Relaxed structures: SiBi4Se7

Biaxial strain was applied to SiBi4Se7 in the (0001) plane. Positive strain is tensile. Indices refer to the conventional cell of the ordered crystal (P-3m1). The atoms and the rest of the lattice relaxed, so that the only stress is the imposed one.

SiBi4Se7 (P-3m1), relaxed in rVV10:
{"group": "P-3m1", "cell": {"a": 4.182, "c": 22.619}, "sites": [["Bi", "2d", "1/3", "2/3", 0.1559], ["Bi", "2d", "1/3", "2/3", 0.4125], ["Se", "1b", 0, 0, 0.5], ["Se", "2c", 0, 0, 0.2271], ["Se", "2d", "1/3", "2/3", 0.6587], ["Se", "2d", "1/3", "2/3", 0.9333], ["Si", "1a", 0, 0, 0]]}

SiBi4Se7 (P-3m1), -1.5% biaxial strain in the (0001) plane, relaxed in r2SCAN+rVV10:
{"group": "P-3m1", "cell": {"a": 4.03, "c": 23.109}, "sites": [["Bi", "2d", "1/3", "2/3", 0.1517], ["Bi", "2d", "1/3", "2/3", 0.4144], ["Se", "1b", 0, 0, 0.5], ["Se", "2c", 0, 0, 0.2215], ["Se", "2d", "1/3", "2/3", 0.6554], ["Se", "2d", "1/3", "2/3", 0.9358], ["Si", "1a", 0, 0, 0]]}

SiBi4Se7 (P-3m1), -1.5% biaxial strain in the (0001) plane, relaxed in rVV10:
{"group": "P-3m1", "cell": {"a": 4.119, "c": 22.966}, "sites": [["Bi", "2d", "1/3", "2/3", 0.1554], ["Bi", "2d", "1/3", "2/3", 0.4127], ["Se", "1b", 0, 0, 0.5], ["Se", "2c", 0, 0, 0.2267], ["Se", "2d", "1/3", "2/3", 0.6587], ["Se", "2d", "1/3", "2/3", 0.9338], ["Si", "1a", 0, 0, 0]]}

SiBi4Se7 (P-3m1), -3% biaxial strain in the (0001) plane, relaxed in r2SCAN+rVV10:
{"group": "P-3m1", "cell": {"a": 3.969, "c": 23.445}, "sites": [["Bi", "2d", "1/3", "2/3", 0.1513], ["Bi", "2d", "1/3", "2/3", 0.4146], ["Se", "1b", 0, 0, 0.5], ["Se", "2c", 0, 0, 0.2214], ["Se", "2d", "1/3", "2/3", 0.6555], ["Se", "2d", "1/3", "2/3", 0.9362], ["Si", "1a", 0, 0, 0]]}

SiBi4Se7 (P-3m1), -3% biaxial strain in the (0001) plane, relaxed in rVV10:
{"group": "P-3m1", "cell": {"a": 4.057, "c": 23.314}, "sites": [["Bi", "2d", "1/3", "2/3", 0.1549], ["Bi", "2d", "1/3", "2/3", 0.4129], ["Se", "1b", 0, 0, 0.5], ["Se", "2c", 0, 0, 0.2265], ["Se", "2d", "1/3", "2/3", 0.6587], ["Se", "2d", "1/3", "2/3", 0.9342], ["Si", "1a", 0, 0, 0]]}

SiBi4Se7 (P-3m1), -4.5% biaxial strain in the (0001) plane, relaxed in r2SCAN+rVV10:
{"group": "P-3m1", "cell": {"a": 3.907, "c": 23.772}, "sites": [["Bi", "2d", "1/3", "2/3", 0.151], ["Bi", "2d", "1/3", "2/3", 0.4147], ["Se", "1b", 0, 0, 0.5], ["Se", "2c", 0, 0, 0.2214], ["Se", "2d", "1/3", "2/3", 0.6557], ["Se", "2d", "1/3", "2/3", 0.9367], ["Si", "1a", 0, 0, 0]]}

SiBi4Se7 (P-3m1), -4.5% biaxial strain in the (0001) plane, relaxed in rVV10:
{"group": "P-3m1", "cell": {"a": 3.994, "c": 23.66}, "sites": [["Bi", "2d", "1/3", "2/3", 0.1544], ["Bi", "2d", "1/3", "2/3", 0.4131], ["Se", "1b", 0, 0, 0.5], ["Se", "2c", 0, 0, 0.2262], ["Se", "2d", "1/3", "2/3", 0.6588], ["Se", "2d", "1/3", "2/3", 0.9347], ["Si", "1a", 0, 0, 0]]}

SiBi4Se7 (P-3m1), -4.5% biaxial strain in the (0001) plane, other dimensions held, relaxed in r2SCAN+rVV10:
{"group": "P-3m1", "cell": {"a": 3.907, "c": 22.766}, "sites": [["Bi", "2d", "1/3", "2/3", 0.1542], ["Bi", "2d", "1/3", "2/3", 0.4125], ["Se", "1b", 0, 0, 0.5], ["Se", "2c", 0, 0, 0.2271], ["Se", "2d", "1/3", "2/3", 0.6604], ["Se", "2d", "1/3", "2/3", 0.9355], ["Si", "1a", 0, 0, 0]]}

SiBi4Se7 (P-3m1), -4.5% biaxial strain in the (0001) plane, other dimensions held, relaxed in rVV10:
{"group": "P-3m1", "cell": {"a": 3.994, "c": 22.618}, "sites": [["Bi", "2d", "1/3", "2/3", 0.1569], ["Bi", "2d", "1/3", "2/3", 0.4113], ["Se", "1b", 0, 0, 0.5], ["Se", "2c", 0, 0, 0.2311], ["Se", "2d", "1/3", "2/3", 0.663], ["Se", "2d", "1/3", "2/3", 0.9339], ["Si", "1a", 0, 0, 0]]}
